Relaxed structures: Ga2B2N3P

In Ga2B2N3P, every P atom was replaced by As or Sb. Each began in the structure of Ga2B2N3P, and the atoms and the lattice relaxed within its symmetry.

Ga2B2N3P (R3m), unstable to distortion according to a learned potential, relaxed in r2SCAN+rVV10 (VASP):
{"group": "R3m", "cell": {"a": 2.737, "c": 37.909}, "sites": [["B", "3a", 0, 0, 0.257], ["B", "3a", 0, 0, 0.9785], ["Ga", "3a", 0, 0, 0.5261], ["Ga", "3a", 0, 0, 0.7107], ["N", "3a", 0, 0, 0.2173], ["N", "3a", 0, 0, 0.6582], ["N", "3a", 0, 0, 0.9376], ["P", "3a", 0, 0, 0.4647]]}

Ga2B2N3As (R3m), unstable to distortion according to a learned potential, relaxed in r2SCAN+rVV10 (VASP):
{"group": "R3m", "cell": {"a": 2.774, "c": 38.558}, "sites": [["As", "3a", 0, 0, 0.4651], ["B", "3a", 0, 0, 0.2573], ["B", "3a", 0, 0, 0.9776], ["Ga", "3a", 0, 0, 0.5284], ["Ga", "3a", 0, 0, 0.7086], ["N", "3a", 0, 0, 0.2182], ["N", "3a", 0, 0, 0.6572], ["N", "3a", 0, 0, 0.9376]]}

Ga2B2N3As (R3m), unstable to distortion according to a learned potential, relaxed in rev-vdW-DF2 (VASP):
{"group": "R3m", "cell": {"a": 2.784, "c": 38.523}, "sites": [["As", "3a", 0, 0, 0.5359], ["B", "3a", 0, 0, 0.0221], ["B", "3a", 0, 0, 0.7426], ["Ga", "3a", 0, 0, 0.2906], ["Ga", "3a", 0, 0, 0.4721], ["N", "3a", 0, 0, 0.0623], ["N", "3a", 0, 0, 0.3426], ["N", "3a", 0, 0, 0.7818]]}

Ga2B2N3Sb (R3m), unstable to distortion according to a learned potential, relaxed in r2SCAN+rVV10 (VASP):
{"group": "R3m", "cell": {"a": 2.861, "c": 39.14}, "sites": [["B", "3a", 0, 0, 0.0229], ["B", "3a", 0, 0, 0.7422], ["Ga", "3a", 0, 0, 0.293], ["Ga", "3a", 0, 0, 0.4689], ["N", "3a", 0, 0, 0.0621], ["N", "3a", 0, 0, 0.3436], ["N", "3a", 0, 0, 0.7807], ["Sb", "3a", 0, 0, 0.5366]]}

Ga2B2N3Sb (R3m), unstable to distortion according to a learned potential, relaxed in rev-vdW-DF2 (VASP):
{"group": "R3m", "cell": {"a": 2.874, "c": 38.993}, "sites": [["B", "3a", 0, 0, 0.2578], ["B", "3a", 0, 0, 0.9774], ["Ga", "3a", 0, 0, 0.5307], ["Ga", "3a", 0, 0, 0.7081], ["N", "3a", 0, 0, 0.2191], ["N", "3a", 0, 0, 0.6567], ["N", "3a", 0, 0, 0.938], ["Sb", "3a", 0, 0, 0.4622]]}
